Relaxed structures: Sc6PtCu5

Films of Sc6PtCu5 with (010) faces were cut to different thicknesses. Each has the bulk's composition, and bare surfaces. Indices refer to the conventional cell of the ordered crystal (Cmmm). On the cubic axes of the simpler crystal in which Cu and Pt aren't told apart, (010) is of the type {110}. The in-plane lattice was held at the bulk's, and all atoms relaxed.

The (010) surface of Sc6PtCu5 (Cmmm), 6.8 Å film, relaxed in r2SCAN:
12
Lattice="6.4956 0 0 0 4.5778 0 0 0 17.5694" pbc="T T F"
Sc 1.621 0 6.496
Sc 4.875 0 6.496
Cu 0 2.289 6.665
Cu 3.248 2.289 6.724
Pt 0 0 8.785
Cu 3.248 0 8.785
Sc 1.629 2.289 8.785
Sc 4.867 2.289 8.785
Cu 3.248 2.289 10.845
Cu 0 2.289 10.904
Sc 1.621 0 11.073
Sc 4.875 0 11.073

The (010) surface of Sc6PtCu5 (Cmmm), 6.8 Å film, relaxed in PBEsol:
12
Lattice="6.4541 0 0 0 4.5379 0 0 0 17.5694" pbc="T T F"
Sc 1.611 0 6.51
Sc 4.843 0 6.51
Cu 0 2.269 6.689
Cu 3.227 2.269 6.742
Pt 0 0 8.785
Cu 3.227 0 8.785
Sc 1.621 2.269 8.785
Sc 4.833 2.269 8.785
Cu 3.227 2.269 10.828
Cu 0 2.269 10.881
Sc 1.611 0 11.06
Sc 4.843 0 11.06

The (010) surface of Sc6PtCu5 (Cmmm), 13.6 Å film, relaxed in r2SCAN:
24
Lattice="6.4956 0 0 0 4.5778 0 0 0 24.3942" pbc="T T F"
Sc 1.614 0 6.391
Sc 4.882 0 6.391
Cu 0 2.289 6.655
Cu 3.248 2.289 6.721
Cu 3.248 0 8.504
Pt 0 0 8.605
Sc 1.63 2.289 8.804
Sc 4.865 2.289 8.804
Sc 1.637 0 11.008
Sc 4.858 0 11.008
Cu 0 2.289 11.191
Cu 3.248 2.289 11.181
Cu 0 0 13.203
Cu 3.248 0 13.214
Sc 1.637 2.289 13.386
Sc 4.858 2.289 13.386
Sc 1.63 0 15.59
Sc 4.865 0 15.59
Pt 0 2.289 15.789
Cu 3.248 2.289 15.89
Cu 0 0 17.74
Cu 3.248 0 17.674
Sc 1.614 2.289 18.003
Sc 4.882 2.289 18.003

The (010) surface of Sc6PtCu5 (Cmmm), 13.6 Å film, relaxed in PBEsol:
24
Lattice="6.4541 0 0 0 4.5379 0 0 0 24.3942" pbc="T T F"
Sc 1.605 0 6.431
Sc 4.849 0 6.431
Cu 0 2.269 6.714
Cu 3.227 2.269 6.775
Cu 3.227 0 8.531
Pt 0 0 8.627
Sc 1.621 2.269 8.84
Sc 4.833 2.269 8.84
Sc 1.625 0 11.015
Sc 4.829 0 11.015
Cu 0 2.269 11.215
Cu 3.227 2.269 11.192
Cu 0 0 13.179
Cu 3.227 0 13.202
Sc 1.625 2.269 13.379
Sc 4.829 2.269 13.379
Sc 1.621 0 15.554
Sc 4.833 0 15.554
Pt 0 2.269 15.767
Cu 3.227 2.269 15.863
Cu 3.227 0 17.619
Cu 0 0 17.681
Sc 1.605 2.269 17.963
Sc 4.849 2.269 17.963

The (010) surface of Sc6PtCu5 (Cmmm), 20.5 Å film, relaxed in r2SCAN:
36
Lattice="6.4956 0 0 0 4.5778 0 0 0 31.2189" pbc="T T F"
Sc 1.616 0 6.373
Sc 4.88 0 6.373
Cu 0 2.289 6.63
Cu 3.248 2.289 6.694
Cu 3.248 0 8.513
Pt 0 0 8.595
Sc 1.628 2.289 8.773
Sc 4.867 2.289 8.773
Sc 1.63 0 10.998
Sc 4.865 0 10.998
Cu 0 2.289 11.109
Cu 3.248 2.289 11.08
Cu 0 0 13.259
Cu 3.248 0 13.302
Sc 1.633 2.289 13.319
Sc 4.863 2.289 13.319
Sc 1.631 0 15.609
Sc 4.864 0 15.609
Pt 0 2.289 15.609
Cu 3.248 2.289 15.609
Cu 3.248 0 17.917
Sc 1.633 2.289 17.9
Sc 4.863 2.289 17.9
Cu 0 0 17.96
Cu 0 2.289 20.11
Cu 3.248 2.289 20.139
Sc 1.63 0 20.221
Sc 4.865 0 20.221
Sc 1.628 2.289 22.446
Sc 4.867 2.289 22.446
Pt 0 0 22.623
Cu 3.248 0 22.706
Cu 3.248 2.289 24.525
Cu 0 2.289 24.589
Sc 1.616 0 24.846
Sc 4.88 0 24.846

The (010) surface of Sc6PtCu5 (Cmmm), 20.5 Å film, relaxed in PBEsol:
36
Lattice="6.4541 0 0 0 4.5379 0 0 0 31.2189" pbc="T T F"
Sc 1.606 0 6.446
Sc 4.848 0 6.446
Cu 0 2.269 6.718
Cu 3.227 2.269 6.777
Cu 3.227 0 8.571
Pt 0 0 8.653
Sc 1.62 2.269 8.839
Sc 4.834 2.269 8.839
Sc 1.619 0 11.039
Sc 4.835 0 11.039
Cu 3.227 2.269 11.125
Cu 0 2.269 11.152
Cu 0 0 13.28
Cu 3.227 0 13.319
Sc 1.623 2.269 13.339
Sc 4.831 2.269 13.339
Sc 1.622 0 15.609
Sc 4.832 0 15.609
Pt 0 2.269 15.609
Cu 3.227 2.269 15.609
Cu 0 0 17.939
Cu 3.227 0 17.9
Sc 1.623 2.269 17.88
Sc 4.831 2.269 17.88
Cu 0 2.269 20.067
Cu 3.227 2.269 20.094
Sc 1.619 0 20.18
Sc 4.835 0 20.18
Sc 1.62 2.269 22.38
Sc 4.834 2.269 22.38
Pt 0 0 22.566
Cu 3.227 0 22.648
Cu 3.227 2.269 24.442
Cu 0 2.269 24.501
Sc 1.606 0 24.773
Sc 4.848 0 24.773
